Monoclinic Sc3SbSe3Te3 from first principles

Sc3SbSe3Te3 was derived from Bi3SbSe3Te3 (Pm; itself made from Bi2Te3 by substitution) by replacing Bi by Sc.

How was it computed?
The DFT code relaxed the cell in PBE+D3(BJ), with the DFT code's soft PAW datasets, plane waves to 420 eV, Gaussian smearing of 0.1 eV. That geometry also served for the hybrid HSE03.

Computing times, on virtual CPUs of a shared Intel Xeon (Granite Rapids) server
Method | k-points | One run
PBE+D3(BJ) | 5×7×3 | 4.1 min on 1 CPU
r2SCAN+rVV10 | 5×7×3 | 2.9 min on 2 CPUs
HSE03 | 3×4×2 | 6.2 min on 2 CPUs
One run is the wall time to compute the 10-atom cell from scratch, at fixed geometry with those k-points, plus any analysis of its bands, orbitals and charges, which differs between methods.

The HSE03 k-mesh misses a band edge, which was reached by a step of 0.17 eV along the PBE+D3(BJ) bands. Spin-orbit coupling is left out of the properties listed below, though the crystal holds Te.

Where are the atoms?
{"space_group": "Pm (No. 6)", "abc_angstrom": [6.958, 4.002, 9.954], "angles": [90, 103.67, 90], "sites": [["Se", "1a", 0.7668, 0, 0.3529], ["Se", "1a", 0.223, 0, 0.6655], ["Se", "1b", 0.2981, 0.5, 0.3421], ["Sb", "1b", 0.9095, 0.5, 0.2165], ["Te", "1a", 0.9991, 0, 0.9918], ["Te", "1b", 0.4998, 0.5, 0.0002], ["Te", "1b", 0.7126, 0.5, 0.64], ["Sc", "1a", 0.5919, 0, 0.8017], ["Sc", "1a", 0.3912, 0, 0.1919], ["Sc", "1b", 0.1081, 0.5, 0.7974]]}

What is known of its stability?
At 0 K, PBE+D3(BJ) finds no imaginary vibration at the zone centre.

What does the calculation predict?
Property | Method and value
Band gap (eV) | PBE+D3(BJ) gives 0.72, HSE03 gives 1.20
Formation energy (eV/atom) | PBE+D3(BJ) gives −1.089
Volume per atom (Å³) | PBE+D3(BJ) gives 26.93
Highest TO phonon at Γ (cm⁻¹) | PBE+D3(BJ) gives 267

In PBE+D3(BJ) the gap is indirect; the valence edge is mainly Te p; the conduction edge is mainly Sc d.